Relaxed structures: Cd3Hg2Zn3S8

Hydrostatic pressure was applied to Cd3Hg2Zn3S8. The atoms and the lattice relaxed at each pressure.

Cd3Hg2Zn3S8 (P3m1), relaxed in PBEsol+D3(BJ) (VASP):
{"group": "P3m1", "cell": {"a": 3.948, "c": 26.283}, "sites": [["Cd", "1a", 0, 0, 0.8685], ["Cd", "1b", "1/3", "2/3", 0.2464], ["Cd", "1b", "1/3", "2/3", 0.5112], ["Hg", "1a", 0, 0, 0.3799], ["Hg", "1b", "1/3", "2/3", 0.0024], ["S", "1a", 0, 0, 0.4744], ["S", "1a", 0, 0, 0.963], ["S", "1b", "1/3", "2/3", 0.0973], ["S", "1b", "1/3", "2/3", 0.3407], ["S", "1b", "1/3", "2/3", 0.606], ["S", "1b", "1/3", "2/3", 0.832], ["S", "1c", "2/3", "1/3", 0.2098], ["S", "1c", "2/3", "1/3", 0.7196], ["Zn", "1b", "1/3", "2/3", 0.7448], ["Zn", "1c", "2/3", "1/3", 0.1222], ["Zn", "1c", "2/3", "1/3", 0.6319]]}

Cd3Hg2Zn3S8 (P3m1), relaxed in r2SCAN+SOC (our DFT code):
{"group": "P3m1", "cell": {"a": 4.013, "c": 26.624}, "sites": [["Cd", "1a", 0, 0, 0.8687], ["Cd", "1b", "1/3", "2/3", 0.2463], ["Cd", "1b", "1/3", "2/3", 0.5103], ["Hg", "1a", 0, 0, 0.3795], ["Hg", "1b", "1/3", "2/3", 0.0022], ["S", "1a", 0, 0, 0.474], ["S", "1a", 0, 0, 0.9635], ["S", "1b", "1/3", "2/3", 0.097], ["S", "1b", "1/3", "2/3", 0.3411], ["S", "1b", "1/3", "2/3", 0.6056], ["S", "1b", "1/3", "2/3", 0.8325], ["S", "1c", "2/3", "1/3", 0.21], ["S", "1c", "2/3", "1/3", 0.7196], ["Zn", "1b", "1/3", "2/3", 0.7452], ["Zn", "1c", "2/3", "1/3", 0.1226], ["Zn", "1c", "2/3", "1/3", 0.632]]}

Cd3Hg2Zn3S8 (P3m1), relaxed in LDA (SIESTA):
{"group": "P3m1", "cell": {"a": 3.967, "c": 26.325}, "sites": [["Cd", "1a", 0, 0, 0.8683], ["Cd", "1b", "1/3", "2/3", 0.2462], ["Cd", "1b", "1/3", "2/3", 0.5107], ["Hg", "1a", 0, 0, 0.3795], ["Hg", "1b", "1/3", "2/3", 0.0019], ["S", "1a", 0, 0, 0.4746], ["S", "1a", 0, 0, 0.9629], ["S", "1b", "1/3", "2/3", 0.0972], ["S", "1b", "1/3", "2/3", 0.3407], ["S", "1b", "1/3", "2/3", 0.6056], ["S", "1b", "1/3", "2/3", 0.8327], ["S", "1c", "2/3", "1/3", 0.2106], ["S", "1c", "2/3", "1/3", 0.7198], ["Zn", "1b", "1/3", "2/3", 0.7449], ["Zn", "1c", "2/3", "1/3", 0.1226], ["Zn", "1c", "2/3", "1/3", 0.6317]]}

Cd3Hg2Zn3S8 (P3m1), at 1.5 GPa, relaxed in HSE06 (our DFT code):
{"group": "P3m1", "cell": {"a": 4.003, "c": 26.473}, "sites": [["Cd", "1a", 0, 0, 0.8688], ["Cd", "1b", "1/3", "2/3", 0.2464], ["Cd", "1b", "1/3", "2/3", 0.5099], ["Hg", "1a", 0, 0, 0.3791], ["Hg", "1b", "1/3", "2/3", 0.0018], ["S", "1a", 0, 0, 0.474], ["S", "1a", 0, 0, 0.9638], ["S", "1b", "1/3", "2/3", 0.097], ["S", "1b", "1/3", "2/3", 0.3413], ["S", "1b", "1/3", "2/3", 0.6051], ["S", "1b", "1/3", "2/3", 0.8331], ["S", "1c", "2/3", "1/3", 0.2106], ["S", "1c", "2/3", "1/3", 0.7197], ["Zn", "1b", "1/3", "2/3", 0.7453], ["Zn", "1c", "2/3", "1/3", 0.1226], ["Zn", "1c", "2/3", "1/3", 0.6316]]}

Cd3Hg2Zn3S8 (P3m1), at 1.5 GPa, relaxed in PBEsol (our DFT code):
{"group": "P3m1", "cell": {"a": 3.953, "c": 26.284}, "sites": [["Cd", "1a", 0, 0, 0.8686], ["Cd", "1b", "1/3", "2/3", 0.2464], ["Cd", "1b", "1/3", "2/3", 0.5109], ["Hg", "1a", 0, 0, 0.3798], ["Hg", "1b", "1/3", "2/3", 0.0023], ["S", "1a", 0, 0, 0.4743], ["S", "1a", 0, 0, 0.9631], ["S", "1b", "1/3", "2/3", 0.0972], ["S", "1b", "1/3", "2/3", 0.3408], ["S", "1b", "1/3", "2/3", 0.6058], ["S", "1b", "1/3", "2/3", 0.8323], ["S", "1c", "2/3", "1/3", 0.21], ["S", "1c", "2/3", "1/3", 0.7196], ["Zn", "1b", "1/3", "2/3", 0.7449], ["Zn", "1c", "2/3", "1/3", 0.1223], ["Zn", "1c", "2/3", "1/3", 0.6317]]}

Cd3Hg2Zn3S8 (P3m1), at 1.5 GPa, relaxed in r2SCAN (our DFT code):
{"group": "P3m1", "cell": {"a": 3.981, "c": 26.532}, "sites": [["Cd", "1a", 0, 0, 0.8685], ["Cd", "1b", "1/3", "2/3", 0.2463], ["Cd", "1b", "1/3", "2/3", 0.5111], ["Hg", "1a", 0, 0, 0.38], ["Hg", "1b", "1/3", "2/3", 0.0024], ["S", "1a", 0, 0, 0.4744], ["S", "1a", 0, 0, 0.9628], ["S", "1b", "1/3", "2/3", 0.0972], ["S", "1b", "1/3", "2/3", 0.3406], ["S", "1b", "1/3", "2/3", 0.6059], ["S", "1b", "1/3", "2/3", 0.8319], ["S", "1c", "2/3", "1/3", 0.2097], ["S", "1c", "2/3", "1/3", 0.7195], ["Zn", "1b", "1/3", "2/3", 0.745], ["Zn", "1c", "2/3", "1/3", 0.1225], ["Zn", "1c", "2/3", "1/3", 0.6321]]}

Cd3Hg2Zn3S8 (P3m1), at 1.5 GPa, relaxed in r2SCAN+SOC (our DFT code):
{"group": "P3m1", "cell": {"a": 3.978, "c": 26.487}, "sites": [["Cd", "1a", 0, 0, 0.8688], ["Cd", "1b", "1/3", "2/3", 0.2464], ["Cd", "1b", "1/3", "2/3", 0.5107], ["Hg", "1a", 0, 0, 0.3798], ["Hg", "1b", "1/3", "2/3", 0.0024], ["S", "1a", 0, 0, 0.474], ["S", "1a", 0, 0, 0.9633], ["S", "1b", "1/3", "2/3", 0.097], ["S", "1b", "1/3", "2/3", 0.3409], ["S", "1b", "1/3", "2/3", 0.6057], ["S", "1b", "1/3", "2/3", 0.8322], ["S", "1c", "2/3", "1/3", 0.2097], ["S", "1c", "2/3", "1/3", 0.7195], ["Zn", "1b", "1/3", "2/3", 0.745], ["Zn", "1c", "2/3", "1/3", 0.1224], ["Zn", "1c", "2/3", "1/3", 0.632]]}

Cd3Hg2Zn3S8 (P3m1), at 1.5 GPa, relaxed in LDA (SIESTA):
{"group": "P3m1", "cell": {"a": 3.936, "c": 26.198}, "sites": [["Cd", "1a", 0, 0, 0.8683], ["Cd", "1b", "1/3", "2/3", 0.2463], ["Cd", "1b", "1/3", "2/3", 0.5111], ["Hg", "1a", 0, 0, 0.3799], ["Hg", "1b", "1/3", "2/3", 0.0022], ["S", "1a", 0, 0, 0.4747], ["S", "1a", 0, 0, 0.9627], ["S", "1b", "1/3", "2/3", 0.0973], ["S", "1b", "1/3", "2/3", 0.3405], ["S", "1b", "1/3", "2/3", 0.6058], ["S", "1b", "1/3", "2/3", 0.8323], ["S", "1c", "2/3", "1/3", 0.2103], ["S", "1c", "2/3", "1/3", 0.7197], ["Zn", "1b", "1/3", "2/3", 0.7447], ["Zn", "1c", "2/3", "1/3", 0.1225], ["Zn", "1c", "2/3", "1/3", 0.6317]]}

Cd3Hg2Zn3S8 (P3m1), at 3 GPa, relaxed in HSE06 (our DFT code):
{"group": "P3m1", "cell": {"a": 3.971, "c": 26.341}, "sites": [["Cd", "1a", 0, 0, 0.8688], ["Cd", "1b", "1/3", "2/3", 0.2465], ["Cd", "1b", "1/3", "2/3", 0.5102], ["Hg", "1a", 0, 0, 0.3794], ["Hg", "1b", "1/3", "2/3", 0.0021], ["S", "1a", 0, 0, 0.474], ["S", "1a", 0, 0, 0.9636], ["S", "1b", "1/3", "2/3", 0.097], ["S", "1b", "1/3", "2/3", 0.3411], ["S", "1b", "1/3", "2/3", 0.6053], ["S", "1b", "1/3", "2/3", 0.8328], ["S", "1c", "2/3", "1/3", 0.2104], ["S", "1c", "2/3", "1/3", 0.7197], ["Zn", "1b", "1/3", "2/3", 0.7451], ["Zn", "1c", "2/3", "1/3", 0.1225], ["Zn", "1c", "2/3", "1/3", 0.6316]]}

Cd3Hg2Zn3S8 (P3m1), at 3 GPa, relaxed in PBEsol (our DFT code):
{"group": "P3m1", "cell": {"a": 3.921, "c": 26.169}, "sites": [["Cd", "1a", 0, 0, 0.8687], ["Cd", "1b", "1/3", "2/3", 0.2465], ["Cd", "1b", "1/3", "2/3", 0.5113], ["Hg", "1a", 0, 0, 0.3801], ["Hg", "1b", "1/3", "2/3", 0.0026], ["S", "1a", 0, 0, 0.4743], ["S", "1a", 0, 0, 0.9628], ["S", "1b", "1/3", "2/3", 0.0972], ["S", "1b", "1/3", "2/3", 0.3406], ["S", "1b", "1/3", "2/3", 0.6059], ["S", "1b", "1/3", "2/3", 0.8319], ["S", "1c", "2/3", "1/3", 0.2097], ["S", "1c", "2/3", "1/3", 0.7196], ["Zn", "1b", "1/3", "2/3", 0.7447], ["Zn", "1c", "2/3", "1/3", 0.1222], ["Zn", "1c", "2/3", "1/3", 0.6318]]}

Cd3Hg2Zn3S8 (P3m1), at 3 GPa, relaxed in r2SCAN (our DFT code):
{"group": "P3m1", "cell": {"a": 3.949, "c": 26.416}, "sites": [["Cd", "1a", 0, 0, 0.8685], ["Cd", "1b", "1/3", "2/3", 0.2465], ["Cd", "1b", "1/3", "2/3", 0.5115], ["Hg", "1a", 0, 0, 0.3804], ["Hg", "1b", "1/3", "2/3", 0.0027], ["S", "1a", 0, 0, 0.4744], ["S", "1a", 0, 0, 0.9626], ["S", "1b", "1/3", "2/3", 0.0972], ["S", "1b", "1/3", "2/3", 0.3404], ["S", "1b", "1/3", "2/3", 0.606], ["S", "1b", "1/3", "2/3", 0.8316], ["S", "1c", "2/3", "1/3", 0.2094], ["S", "1c", "2/3", "1/3", 0.7194], ["Zn", "1b", "1/3", "2/3", 0.7448], ["Zn", "1c", "2/3", "1/3", 0.1224], ["Zn", "1c", "2/3", "1/3", 0.6321]]}

Cd3Hg2Zn3S8 (P3m1), at 3 GPa, relaxed in r2SCAN+SOC (our DFT code):
{"group": "P3m1", "cell": {"a": 3.947, "c": 26.371}, "sites": [["Cd", "1a", 0, 0, 0.8689], ["Cd", "1b", "1/3", "2/3", 0.2466], ["Cd", "1b", "1/3", "2/3", 0.5111], ["Hg", "1a", 0, 0, 0.3801], ["Hg", "1b", "1/3", "2/3", 0.0027], ["S", "1a", 0, 0, 0.474], ["S", "1a", 0, 0, 0.9631], ["S", "1b", "1/3", "2/3", 0.097], ["S", "1b", "1/3", "2/3", 0.3407], ["S", "1b", "1/3", "2/3", 0.6058], ["S", "1b", "1/3", "2/3", 0.8319], ["S", "1c", "2/3", "1/3", 0.2095], ["S", "1c", "2/3", "1/3", 0.7195], ["Zn", "1b", "1/3", "2/3", 0.7449], ["Zn", "1c", "2/3", "1/3", 0.1222], ["Zn", "1c", "2/3", "1/3", 0.632]]}

Cd3Hg2Zn3S8 (P3m1), at 3 GPa, relaxed in LDA (SIESTA):
{"group": "P3m1", "cell": {"a": 3.907, "c": 26.086}, "sites": [["Cd", "1a", 0, 0, 0.8684], ["Cd", "1b", "1/3", "2/3", 0.2464], ["Cd", "1b", "1/3", "2/3", 0.5115], ["Hg", "1a", 0, 0, 0.3802], ["Hg", "1b", "1/3", "2/3", 0.0024], ["S", "1a", 0, 0, 0.4748], ["S", "1a", 0, 0, 0.9625], ["S", "1b", "1/3", "2/3", 0.0973], ["S", "1b", "1/3", "2/3", 0.3404], ["S", "1b", "1/3", "2/3", 0.606], ["S", "1b", "1/3", "2/3", 0.832], ["S", "1c", "2/3", "1/3", 0.21], ["S", "1c", "2/3", "1/3", 0.7196], ["Zn", "1b", "1/3", "2/3", 0.7446], ["Zn", "1c", "2/3", "1/3", 0.1223], ["Zn", "1c", "2/3", "1/3", 0.6317]]}

Cd3Hg2Zn3S8 (P3m1), at 4.5 GPa, relaxed in HSE06 (our DFT code):
{"group": "P3m1", "cell": {"a": 3.942, "c": 26.225}, "sites": [["Cd", "1a", 0, 0, 0.8689], ["Cd", "1b", "1/3", "2/3", 0.2466], ["Cd", "1b", "1/3", "2/3", 0.5106], ["Hg", "1a", 0, 0, 0.3797], ["Hg", "1b", "1/3", "2/3", 0.0023], ["S", "1a", 0, 0, 0.474], ["S", "1a", 0, 0, 0.9634], ["S", "1b", "1/3", "2/3", 0.097], ["S", "1b", "1/3", "2/3", 0.341], ["S", "1b", "1/3", "2/3", 0.6054], ["S", "1b", "1/3", "2/3", 0.8325], ["S", "1c", "2/3", "1/3", 0.2101], ["S", "1c", "2/3", "1/3", 0.7196], ["Zn", "1b", "1/3", "2/3", 0.7449], ["Zn", "1c", "2/3", "1/3", 0.1223], ["Zn", "1c", "2/3", "1/3", 0.6316]]}

Cd3Hg2Zn3S8 (P3m1), at 4.5 GPa, relaxed in PBEsol (our DFT code):
{"group": "P3m1", "cell": {"a": 3.892, "c": 26.072}, "sites": [["Cd", "1a", 0, 0, 0.8687], ["Cd", "1b", "1/3", "2/3", 0.2467], ["Cd", "1b", "1/3", "2/3", 0.5117], ["Hg", "1a", 0, 0, 0.3805], ["Hg", "1b", "1/3", "2/3", 0.0028], ["S", "1a", 0, 0, 0.4744], ["S", "1a", 0, 0, 0.9626], ["S", "1b", "1/3", "2/3", 0.0972], ["S", "1b", "1/3", "2/3", 0.3404], ["S", "1b", "1/3", "2/3", 0.606], ["S", "1b", "1/3", "2/3", 0.8316], ["S", "1c", "2/3", "1/3", 0.2094], ["S", "1c", "2/3", "1/3", 0.7195], ["Zn", "1b", "1/3", "2/3", 0.7446], ["Zn", "1c", "2/3", "1/3", 0.1221], ["Zn", "1c", "2/3", "1/3", 0.6318]]}

Cd3Hg2Zn3S8 (P3m1), at 4.5 GPa, relaxed in r2SCAN (our DFT code):
{"group": "P3m1", "cell": {"a": 3.919, "c": 26.319}, "sites": [["Cd", "1a", 0, 0, 0.8686], ["Cd", "1b", "1/3", "2/3", 0.2466], ["Cd", "1b", "1/3", "2/3", 0.5119], ["Hg", "1a", 0, 0, 0.3807], ["Hg", "1b", "1/3", "2/3", 0.003], ["S", "1a", 0, 0, 0.4744], ["S", "1a", 0, 0, 0.9624], ["S", "1b", "1/3", "2/3", 0.0972], ["S", "1b", "1/3", "2/3", 0.3403], ["S", "1b", "1/3", "2/3", 0.6061], ["S", "1b", "1/3", "2/3", 0.8313], ["S", "1c", "2/3", "1/3", 0.2091], ["S", "1c", "2/3", "1/3", 0.7193], ["Zn", "1b", "1/3", "2/3", 0.7447], ["Zn", "1c", "2/3", "1/3", 0.1222], ["Zn", "1c", "2/3", "1/3", 0.6322]]}

Cd3Hg2Zn3S8 (P3m1), at 4.5 GPa, relaxed in PBEsol+D3(BJ) (VASP):
{"group": "P3m1", "cell": {"a": 3.858, "c": 25.986}, "sites": [["Cd", "1a", 0, 0, 0.8688], ["Cd", "1b", "1/3", "2/3", 0.2468], ["Cd", "1b", "1/3", "2/3", 0.5125], ["Hg", "1a", 0, 0, 0.381], ["Hg", "1b", "1/3", "2/3", 0.0033], ["S", "1a", 0, 0, 0.4745], ["S", "1a", 0, 0, 0.9623], ["S", "1b", "1/3", "2/3", 0.0972], ["S", "1b", "1/3", "2/3", 0.3401], ["S", "1b", "1/3", "2/3", 0.6064], ["S", "1b", "1/3", "2/3", 0.831], ["S", "1c", "2/3", "1/3", 0.2088], ["S", "1c", "2/3", "1/3", 0.7194], ["Zn", "1b", "1/3", "2/3", 0.7443], ["Zn", "1c", "2/3", "1/3", 0.1218], ["Zn", "1c", "2/3", "1/3", 0.632]]}

Cd3Hg2Zn3S8 (P3m1), at 4.5 GPa, relaxed in r2SCAN+SOC (our DFT code):
{"group": "P3m1", "cell": {"a": 3.917, "c": 26.273}, "sites": [["Cd", "1a", 0, 0, 0.8689], ["Cd", "1b", "1/3", "2/3", 0.2467], ["Cd", "1b", "1/3", "2/3", 0.5115], ["Hg", "1a", 0, 0, 0.3805], ["Hg", "1b", "1/3", "2/3", 0.003], ["S", "1a", 0, 0, 0.474], ["S", "1a", 0, 0, 0.9629], ["S", "1b", "1/3", "2/3", 0.097], ["S", "1b", "1/3", "2/3", 0.3406], ["S", "1b", "1/3", "2/3", 0.6059], ["S", "1b", "1/3", "2/3", 0.8315], ["S", "1c", "2/3", "1/3", 0.2092], ["S", "1c", "2/3", "1/3", 0.7194], ["Zn", "1b", "1/3", "2/3", 0.7448], ["Zn", "1c", "2/3", "1/3", 0.1221], ["Zn", "1c", "2/3", "1/3", 0.632]]}

Cd3Hg2Zn3S8 (P3m1), at 4.5 GPa, relaxed in LDA (SIESTA):
{"group": "P3m1", "cell": {"a": 3.881, "c": 25.984}, "sites": [["Cd", "1a", 0, 0, 0.8683], ["Cd", "1b", "1/3", "2/3", 0.2465], ["Cd", "1b", "1/3", "2/3", 0.5119], ["Hg", "1a", 0, 0, 0.3805], ["Hg", "1b", "1/3", "2/3", 0.0027], ["S", "1a", 0, 0, 0.4749], ["S", "1a", 0, 0, 0.9623], ["S", "1b", "1/3", "2/3", 0.0973], ["S", "1b", "1/3", "2/3", 0.3403], ["S", "1b", "1/3", "2/3", 0.6061], ["S", "1b", "1/3", "2/3", 0.8316], ["S", "1c", "2/3", "1/3", 0.2098], ["S", "1c", "2/3", "1/3", 0.7195], ["Zn", "1b", "1/3", "2/3", 0.7443], ["Zn", "1c", "2/3", "1/3", 0.1222], ["Zn", "1c", "2/3", "1/3", 0.6317]]}
